Relaxed structures: Au2SnBi

The Sn and Bi atoms of Au2SnBi were arranged in different patterns on the sites that they share. All patterns used one cell of 16 atoms with 8 of these sites, and the atoms and the lattice relaxed.

Au2SnBi (Pmmn), relaxed in r2SCAN (VASP):
{"group": "Pmmn", "origin": 2, "cell": {"a": 4.465, "b": 5.594, "c": 7.797}, "sites": [["Au", "4e", 0.25, 0.5004, 0.7687], ["Bi", "2b", 0.25, 0.75, 0.4184], ["Sn", "2a", 0.25, 0.25, 0.0876]]}

Au2SnBi (Pmmn), relaxed in PBEsol (VASP):
{"group": "Pmmn", "origin": 2, "cell": {"a": 4.439, "b": 5.531, "c": 7.739}, "sites": [["Au", "4e", 0.25, 0.5002, 0.7678], ["Bi", "2b", 0.25, 0.75, 0.4192], ["Sn", "2a", 0.25, 0.25, 0.0878]]}

Au2SnBi (Amm2), relaxed in r2SCAN (VASP):
{"group": "Amm2", "cell": {"a": 5.623, "b": 4.492, "c": 7.77}, "sites": [["Au", "4c", 0.2445, 0, 0.749], ["Bi", "2b", 0.5, 0, 0.4156], ["Sn", "2a", 0, 0, 0.0829]]}

Au2SnBi (Amm2), relaxed in PBEsol (VASP):
{"group": "Amm2", "cell": {"a": 5.549, "b": 4.468, "c": 7.723}, "sites": [["Au", "4c", 0.2452, 0, 0.749], ["Bi", "2b", 0.5, 0, 0.4153], ["Sn", "2a", 0, 0, 0.0831]]}

Au2SnBi (Pmma), relaxed in r2SCAN (VASP):
{"group": "Pmma", "cell": {"a": 5.597, "b": 4.496, "c": 7.796}, "sites": [["Au", "2b", 0, 0.5, 0], ["Au", "2c", 0, 0, 0.5], ["Bi", "2f", 0.25, 0.5, 0.6668], ["Sn", "2e", 0.25, 0, 0.1647]]}

Au2SnBi (Pmma), relaxed in PBEsol (VASP):
{"group": "Pmma", "cell": {"a": 5.528, "b": 4.464, "c": 7.759}, "sites": [["Au", "2b", 0, 0.5, 0], ["Au", "2c", 0, 0, 0.5], ["Bi", "2f", 0.25, 0.5, 0.667], ["Sn", "2e", 0.25, 0, 0.1655]]}

Au2SnBi (Cm), relaxed in PBEsol (VASP):
{"group": "Cm", "cell": {"a": 11.057, "b": 8.903, "c": 9.517, "beta": 125.51}, "sites": [["Au", "2a", 0.2446, 0.5, 0.2374], ["Au", "2a", 0.2471, 0, 0.2419], ["Au", "2a", 0.4897, 0, 0.2275], ["Au", "2a", 0.4973, 0.5, 0.2523], ["Au", "4b", 0.0052, 0.2531, 0.7581], ["Au", "4b", 0.2532, 0.2327, 0.7589], ["Bi", "2a", 0.0427, 0.5, 0.5782], ["Bi", "2a", 0.4535, 0.5, 0.9144], ["Bi", "4b", 0.2096, 0.2503, 0.4184], ["Sn", "2a", 0.0361, 0, 0.5813], ["Sn", "2a", 0.4628, 0, 0.9141], ["Sn", "4b", 0.2915, 0.2493, 0.0838]]}
